Relaxed structures: CdSnO3

In CdSnO3, one Cd atom in 8 was replaced by Sb, Hg or Bi. All runs used one cell of 40 atoms, in which the atoms and the lattice relaxed.

CdSnO3 (R-3), relaxed in HISS:
{"group": "R-3", "cell": {"a": 5.426, "c": 14.981}, "sites": [["Cd", "6c", 0, 0, 0.1342], ["O", "18f", 0.0193, 0.6356, 0.9245], ["Sn", "6c", 0, 0, 0.3454]]}

Sb substituting for Cd in CdSnO3 (R-3), 1 in 8, relaxed in r2SCAN:
{"group": "R3", "cell": {"a": 10.993, "c": 15.257}, "sites": [["Cd", "3a", 0, 0, 0.8643], ["Cd", "9b", 0.1643, 0.8297, 0.4656], ["Cd", "9b", 0.1696, 0.3411, 0.2011], ["O", "9b", 0.0071, 0.6955, 0.0768], ["O", "9b", 0.008, 0.1781, 0.0716], ["O", "9b", 0.0155, 0.1582, 0.7416], ["O", "9b", 0.0238, 0.3521, 0.5923], ["O", "9b", 0.0296, 0.8534, 0.5888], ["O", "9b", 0.1503, 0.6776, 0.5884], ["O", "9b", 0.1549, 0.1492, 0.2643], ["O", "9b", 0.181, 0.4849, 0.0788], ["Sb", "3a", 0, 0, 0.1325], ["Sn", "3a", 0, 0, 0.3511], ["Sn", "3a", 0, 0, 0.6551], ["Sn", "9b", 0.0011, 0.4999, 0.3422], ["Sn", "9b", 0.1629, 0.829, 0.9876]]}

Sb substituting for Cd in CdSnO3 (R-3), 1 in 8, relaxed in PBEsol:
{"group": "R3", "cell": {"a": 11.024, "c": 15.068}, "sites": [["Cd", "3a", 0, 0, 0.8655], ["Cd", "9b", 0.1665, 0.8307, 0.4658], ["Cd", "9b", 0.1694, 0.3409, 0.2011], ["O", "9b", 0.0092, 0.1879, 0.0764], ["O", "9b", 0.0105, 0.694, 0.0768], ["O", "9b", 0.0156, 0.1568, 0.7431], ["O", "9b", 0.0251, 0.3502, 0.5903], ["O", "9b", 0.0286, 0.8515, 0.588], ["O", "9b", 0.1516, 0.6773, 0.589], ["O", "9b", 0.1526, 0.1425, 0.2577], ["O", "9b", 0.18, 0.0269, 0.411], ["Sb", "3a", 0, 0, 0.1385], ["Sn", "3a", 0, 0, 0.3521], ["Sn", "3a", 0, 0, 0.6542], ["Sn", "9b", 0.0011, 0.5007, 0.3443], ["Sn", "9b", 0.1652, 0.8316, 0.9866]]}

Sb substituting for Cd in CdSnO3 (R-3), 1 in 8, relaxed in r2SCAN+D3(BJ):
{"group": "R3", "cell": {"a": 10.973, "c": 15.145}, "sites": [["Cd", "3a", 0, 0, 0.8646], ["Cd", "9b", 0.1647, 0.8299, 0.4656], ["Cd", "9b", 0.1695, 0.3409, 0.201], ["O", "9b", 0.0077, 0.6955, 0.0771], ["O", "9b", 0.0083, 0.1801, 0.0726], ["O", "9b", 0.0157, 0.158, 0.7421], ["O", "9b", 0.0242, 0.3519, 0.5916], ["O", "9b", 0.0296, 0.8532, 0.5884], ["O", "9b", 0.1504, 0.6775, 0.5884], ["O", "9b", 0.1544, 0.148, 0.263], ["O", "9b", 0.1808, 0.4852, 0.0786], ["Sb", "3a", 0, 0, 0.1339], ["Sn", "3a", 0, 0, 0.3515], ["Sn", "3a", 0, 0, 0.6548], ["Sn", "9b", 0.0011, 0.5, 0.3427], ["Sn", "9b", 0.1633, 0.8295, 0.9872]]}

Sb substituting for Cd in CdSnO3 (R-3), 1 in 8, relaxed in HSE06:
{"group": "R3", "cell": {"a": 10.962, "c": 15.363}, "sites": [["Cd", "3a", 0, 0, 0.8649], ["Cd", "9b", 0.1634, 0.8292, 0.4646], ["Cd", "9b", 0.1697, 0.3415, 0.2023], ["O", "9b", 0.0058, 0.6955, 0.0761], ["O", "9b", 0.0073, 0.1737, 0.0694], ["O", "9b", 0.0154, 0.1591, 0.7407], ["O", "9b", 0.0227, 0.3525, 0.5938], ["O", "9b", 0.0295, 0.8538, 0.5896], ["O", "9b", 0.1497, 0.6773, 0.5886], ["O", "9b", 0.1557, 0.1515, 0.2664], ["O", "9b", 0.1813, 0.4846, 0.0787], ["Sb", "3a", 0, 0, 0.1302], ["Sn", "3a", 0, 0, 0.35], ["Sn", "3a", 0, 0, 0.6561], ["Sn", "9b", 0.0009, 0.4995, 0.3411], ["Sn", "9b", 0.1621, 0.8281, 0.9884]]}

Hg substituting for Cd in CdSnO3 (R-3), 1 in 8, relaxed in r2SCAN:
{"group": "R3", "cell": {"a": 10.973, "c": 15.042}, "sites": [["Cd", "3a", 0, 0, 0.8648], ["Cd", "9b", 0.0003, 0.4996, 0.8662], ["Cd", "9b", 0.0008, 0.5001, 0.1339], ["Hg", "3a", 0, 0, 0.1243], ["O", "9b", 0.0094, 0.6924, 0.077], ["O", "9b", 0.0097, 0.1989, 0.0784], ["O", "9b", 0.0146, 0.1556, 0.7426], ["O", "9b", 0.0256, 0.8489, 0.5898], ["O", "9b", 0.0266, 0.3496, 0.5902], ["O", "9b", 0.1525, 0.6765, 0.5919], ["O", "9b", 0.1578, 0.1435, 0.2582], ["O", "9b", 0.1759, 0.0255, 0.4097], ["Sn", "3a", 0, 0, 0.3442], ["Sn", "3a", 0, 0, 0.6536], ["Sn", "9b", 0.0014, 0.5011, 0.3455], ["Sn", "9b", 0.167, 0.8329, 0.9879]]}

Hg substituting for Cd in CdSnO3 (R-3), 1 in 8, relaxed in PBEsol:
{"group": "R3", "cell": {"a": 10.986, "c": 14.97}, "sites": [["Cd", "3a", 0, 0, 0.8656], ["Cd", "9b", 0.0002, 0.4996, 0.867], ["Cd", "9b", 0.0008, 0.5001, 0.1332], ["Hg", "3a", 0, 0, 0.1236], ["O", "9b", 0.01, 0.6922, 0.0777], ["O", "9b", 0.0102, 0.1987, 0.0792], ["O", "9b", 0.014, 0.1552, 0.7434], ["O", "9b", 0.0255, 0.8484, 0.589], ["O", "9b", 0.0265, 0.349, 0.5895], ["O", "9b", 0.1529, 0.677, 0.5911], ["O", "9b", 0.1574, 0.1435, 0.2572], ["O", "9b", 0.1763, 0.0253, 0.4104], ["Sn", "3a", 0, 0, 0.3444], ["Sn", "3a", 0, 0, 0.6533], ["Sn", "9b", 0.0014, 0.5011, 0.3459], ["Sn", "9b", 0.167, 0.8329, 0.9875]]}

Hg substituting for Cd in CdSnO3 (R-3), 1 in 8, relaxed in r2SCAN+D3(BJ):
{"group": "R3", "cell": {"a": 10.949, "c": 14.958}, "sites": [["Cd", "3a", 0, 0, 0.8649], ["Cd", "9b", 0.0002, 0.4996, 0.8664], ["Cd", "9b", 0.0007, 0.5001, 0.1337], ["Hg", "3a", 0, 0, 0.1239], ["O", "9b", 0.0095, 0.6925, 0.0773], ["O", "9b", 0.0098, 0.1991, 0.0787], ["O", "9b", 0.0145, 0.1555, 0.7428], ["O", "9b", 0.0257, 0.8489, 0.5895], ["O", "9b", 0.0267, 0.3496, 0.59], ["O", "9b", 0.1525, 0.6766, 0.5916], ["O", "9b", 0.1578, 0.1434, 0.2578], ["O", "9b", 0.1759, 0.0255, 0.41], ["Sn", "3a", 0, 0, 0.3442], ["Sn", "3a", 0, 0, 0.6534], ["Sn", "9b", 0.0014, 0.5011, 0.3457], ["Sn", "9b", 0.167, 0.8329, 0.9877]]}

Hg substituting for Cd in CdSnO3 (R-3), 1 in 8, relaxed in HISS:
{"group": "R3", "cell": {"a": 10.87, "c": 15.007}, "sites": [["Cd", "3a", 0, 0, 0.8649], ["Cd", "9b", 0.0004, 0.4998, 0.8661], ["Cd", "9b", 0.0008, 0.5002, 0.1338], ["Hg", "3a", 0, 0, 0.1251], ["O", "9b", 0.0089, 0.6919, 0.0759], ["O", "9b", 0.0093, 0.1971, 0.0769], ["O", "9b", 0.0146, 0.1562, 0.7417], ["O", "9b", 0.0252, 0.8489, 0.5908], ["O", "9b", 0.0258, 0.3494, 0.5913], ["O", "9b", 0.1524, 0.6761, 0.5927], ["O", "9b", 0.1581, 0.1437, 0.2592], ["O", "9b", 0.1757, 0.0251, 0.4088], ["Sn", "3a", 0, 0, 0.3441], ["Sn", "3a", 0, 0, 0.6541], ["Sn", "9b", 0.0013, 0.5009, 0.3451], ["Sn", "9b", 0.1669, 0.8329, 0.9883]]}

Hg substituting for Cd in CdSnO3 (R-3), 1 in 8, relaxed in HSE06:
{"group": "R3", "cell": {"a": 10.945, "c": 15.097}, "sites": [["Cd", "3a", 0, 0, 0.8651], ["Cd", "9b", 0.0005, 0.4998, 0.8665], ["Cd", "9b", 0.0008, 0.5002, 0.1335], ["Hg", "3a", 0, 0, 0.1246], ["O", "9b", 0.009, 0.692, 0.0763], ["O", "9b", 0.0094, 0.1976, 0.0774], ["O", "9b", 0.0146, 0.156, 0.742], ["O", "9b", 0.0253, 0.8489, 0.5905], ["O", "9b", 0.0261, 0.3495, 0.5909], ["O", "9b", 0.1524, 0.6762, 0.5924], ["O", "9b", 0.158, 0.1437, 0.2589], ["O", "9b", 0.1757, 0.0252, 0.4091], ["Sn", "3a", 0, 0, 0.3439], ["Sn", "3a", 0, 0, 0.6541], ["Sn", "9b", 0.0013, 0.501, 0.3449], ["Sn", "9b", 0.1669, 0.8328, 0.9884]]}

Bi substituting for Cd in CdSnO3 (R-3), 1 in 8, relaxed in r2SCAN:
{"group": "R3", "cell": {"a": 11.028, "c": 15.168}, "sites": [["Bi", "3a", 0, 0, 0.1373], ["Cd", "3a", 0, 0, 0.8641], ["Cd", "9b", 0.1665, 0.8305, 0.4662], ["Cd", "9b", 0.1697, 0.3424, 0.2006], ["O", "9b", 0.0091, 0.1948, 0.0762], ["O", "9b", 0.0092, 0.6944, 0.0761], ["O", "9b", 0.0152, 0.1565, 0.7416], ["O", "9b", 0.0253, 0.3511, 0.5904], ["O", "9b", 0.0293, 0.8527, 0.5884], ["O", "9b", 0.1519, 0.6766, 0.5908], ["O", "9b", 0.1533, 0.1435, 0.2594], ["O", "9b", 0.1787, 0.0268, 0.4104], ["Sn", "3a", 0, 0, 0.352], ["Sn", "3a", 0, 0, 0.6542], ["Sn", "9b", 0.0018, 0.5005, 0.3435], ["Sn", "9b", 0.1657, 0.8316, 0.9872]]}

Bi substituting for Cd in CdSnO3 (R-3), 1 in 8, relaxed in PBEsol:
{"group": "R3", "cell": {"a": 11.038, "c": 15.104}, "sites": [["Bi", "3a", 0, 0, 0.1377], ["Cd", "3a", 0, 0, 0.8647], ["Cd", "9b", 0.1667, 0.8303, 0.4658], ["Cd", "9b", 0.1696, 0.3421, 0.201], ["O", "9b", 0.0094, 0.1954, 0.0769], ["O", "9b", 0.0101, 0.6944, 0.0768], ["O", "9b", 0.0149, 0.1559, 0.7424], ["O", "9b", 0.0254, 0.3503, 0.5895], ["O", "9b", 0.0289, 0.8518, 0.5876], ["O", "9b", 0.1524, 0.6769, 0.5901], ["O", "9b", 0.1527, 0.1432, 0.2586], ["O", "9b", 0.1791, 0.0262, 0.411], ["Sn", "3a", 0, 0, 0.3528], ["Sn", "3a", 0, 0, 0.6539], ["Sn", "9b", 0.0019, 0.5008, 0.3438], ["Sn", "9b", 0.166, 0.8319, 0.9868]]}

Bi substituting for Cd in CdSnO3 (R-3), 1 in 8, relaxed in r2SCAN+D3(BJ):
{"group": "R3", "cell": {"a": 11.005, "c": 15.077}, "sites": [["Bi", "3a", 0, 0, 0.137], ["Cd", "3a", 0, 0, 0.8641], ["Cd", "9b", 0.1665, 0.8305, 0.466], ["Cd", "9b", 0.1696, 0.3422, 0.2008], ["O", "9b", 0.0092, 0.1956, 0.0768], ["O", "9b", 0.0093, 0.6946, 0.0765], ["O", "9b", 0.0151, 0.1562, 0.7418], ["O", "9b", 0.0256, 0.3512, 0.59], ["O", "9b", 0.0295, 0.8527, 0.588], ["O", "9b", 0.152, 0.6767, 0.5907], ["O", "9b", 0.1531, 0.1433, 0.2591], ["O", "9b", 0.1787, 0.0267, 0.4106], ["Sn", "3a", 0, 0, 0.3523], ["Sn", "3a", 0, 0, 0.6539], ["Sn", "9b", 0.0018, 0.5005, 0.3437], ["Sn", "9b", 0.1658, 0.8317, 0.987]]}

Bi substituting for Cd in CdSnO3 (R-3), 1 in 8, relaxed in HSE06:
{"group": "R3", "cell": {"a": 11.0, "c": 15.242}, "sites": [["Bi", "3a", 0, 0, 0.138], ["Cd", "3a", 0, 0, 0.8648], ["Cd", "9b", 0.1663, 0.8302, 0.4656], ["Cd", "9b", 0.1699, 0.3429, 0.2012], ["O", "9b", 0.0086, 0.694, 0.0752], ["O", "9b", 0.0087, 0.1924, 0.075], ["O", "9b", 0.0153, 0.1572, 0.7409], ["O", "9b", 0.0245, 0.3511, 0.5914], ["O", "9b", 0.029, 0.8527, 0.5892], ["O", "9b", 0.1515, 0.6763, 0.5912], ["O", "9b", 0.1539, 0.1439, 0.2601], ["O", "9b", 0.1785, 0.0268, 0.4099], ["Sn", "3a", 0, 0, 0.3514], ["Sn", "3a", 0, 0, 0.6551], ["Sn", "9b", 0.0015, 0.5002, 0.3428], ["Sn", "9b", 0.1654, 0.8314, 0.9878]]}
